MgGa5P4 (R3m)

MgGa5P4 was built from InGa5P4 (R3m; itself made from InGa5As4 by substitution) by replacing In by Mg.

Method
Structure relaxed by LDA in the program Quantum ESPRESSO. Relaxed separately: the machine-learned potential SevenNet-0 and RPBE (VASP).

Computing times, on virtual CPUs of a shared server
Method | k-points | One run
LDA (Quantum ESPRESSO) | 9×9×9 | 4.4 min on 16 CPUs
RPBE (VASP) | 9×9×9 | not given
r2SCAN+rVV10 (VASP) | 9×9×9 | not given
SevenNet-0 | n/a | under 1 s on 1 CPU
One run is the wall time to compute the 10-atom cell from scratch, at fixed geometry with those k-points, plus any analysis of its bands, orbitals and charges, which differs between methods.

A machine-learned potential finds that this structure, once disturbed, distorts and gains at least 20 meV per atom. The density of states is a broadened average over interpolated bands, and can be 20% or more from the value at the Fermi level itself. The formation energy's elemental references include orthorhombic P.

Structure
data_MgGa5P4
_symmetry_space_group_name_H-M 'R3m'
_symmetry_Int_Tables_number 160
_cell_length_a 3.759
_cell_length_b 3.759
_cell_length_c 51.211
_cell_angle_alpha 90
_cell_angle_beta 90
_cell_angle_gamma 120
loop_
_atom_site_label
_atom_site_fract_x
_atom_site_fract_y
_atom_site_fract_z
P1 0 0 0.0574
P2 0 0 0.4523
P3 0 0 0.8468
P4 0 0 0.2415
Ga1 0 0 0.0121
Ga2 0 0 0.4068
Ga3 0 0 0.8015
Ga4 0 0 0.1964
Ga5 0 0 0.5922
Mg1 0 0 0.6431

Properties
Property | LDA | SevenNet-0 | RPBE
Formation energy (eV/atom) | −0.219 | −0.262 | −0.237
Volume per atom (Å³) | 20.89 | 22.26 | 23.05
Bulk modulus (GPa) | n/a | 56 | n/a
Density of states at E_F (states/eV per atom) | 0.28 | n/a | 0.29

It has no band gap in LDA, and the states at the Fermi level are mainly Ga p and P p. The tight-binding model GFN1-xTB disagrees on the volume per atom, giving 24.72 Å³.

Stability
At 0 K, SevenNet-0 finds it unstable, with imaginary vibration in a supercell of 40 atoms (down to 54i cm⁻¹).